Computed properties of ZrTi2Pd3Ge3 (I-4m2)

ZrTi2Pd3Ge3 was derived from ZrTi2Pt3Ge3 (I-4m2; itself made from TiPtGe by substitution) by replacing Pt by Pd.

Method
We optimised the atoms and lattice with plane-wave r2SCAN in VASP, keeping the symmetry. For comparison we relaxed it with PBEsol (VASP), the machine-learned potential MACE-MPA-0 and TPSS (VASP).

Computing times, on virtual CPUs of a shared Intel Xeon server
Method | k-points | One run
r2SCAN (VASP) | 6×6×6 | not given
r2SCAN (GPAW) | 6×6×6 | 13 min on 8 CPUs
PBEsol (VASP) | 6×6×6 | not given
TPSS (VASP) | 6×6×6 | not given
HSEsol (VASP) | 4×4×4 | not given
G0W0@PBEsol (VASP) | 3×3×3 | not given
MACE-MPA-0 | n/a | under 1 s on 1 CPU
One run is the wall time to compute the 9-atom cell from scratch, at fixed geometry with those k-points, plus any analysis of its bands, orbitals and charges, which differs between methods.

Properties
Band gap (eV): r2SCAN gives 0.73, PBEsol gives 0.67, TPSS gives 0.59
Formation energy (eV/atom): r2SCAN gives −0.733, PBEsol gives −0.707, MACE-MPA-0 gives −0.644
Volume per atom (Å³): r2SCAN gives 17.96, PBEsol gives 17.61, MACE-MPA-0 gives 18.18, TPSS gives 17.94
Bulk modulus (GPa): PBEsol gives 147, MACE-MPA-0 gives 133
Harmonic-mean hole mass (m_e): r2SCAN gives 0.66, PBEsol gives 0.72
Shear modulus (GPa): PBEsol gives 56, MACE-MPA-0 gives 39
Debye temperature from elasticity (K): PBEsol gives 349, MACE-MPA-0 gives 292
Highest TO phonon at Γ (cm⁻¹): PBEsol gives 267, MACE-MPA-0 gives 235

In r2SCAN the gap is indirect; the valence edge is mainly Ti d; the conduction edge is mainly Pd d and Ti d.

Stability
At 0 K, PBEsol finds no imaginary vibration at the zone centre.

Structure
Tetragonal, I-4m2 (No. 119), with a = 4.243 Å, c = 17.959 Å
Ti 4e (0, 0, 0.3316)
Ge 2b (0, 0, 1/2), 4e (0, 0, 0.1696)
Zr 2a (0, 0, 0)
Pd 4f (0, 1/2, 0.0884), 2d (1/2, 0, 1/4)